Relaxed structures: SiO2

The amount of Ga in SiO2 was varied, by putting it in place of one Si atom in cells of 36 and 12 atoms. In each cell the atoms and the lattice relaxed.

Ga substituting for Si in SiO2 (C2221), 25% Ga, spin-polarized, relaxed in PBE (VASP):
12
Lattice="5.1913 -0.0066 0.1338 2.589 4.466 0.0141 0.2309 -0.098 8.7579" pbc="T T T"
O 3.824 2.919 0.336
Ga 2.676 1.499 0.625
O 2.548 1.053 2.368
Si 2.681 1.389 3.933
O 4.148 2.012 4.278
O 6.75 2.47 4.546
O 2.455 0.016 4.787
Si 5.265 2.895 5.048
O 5.136 2.596 6.648
Si 5.424 2.958 8.212
O 3.439 -0.005 8.322
O 6.438 1.845 8.83
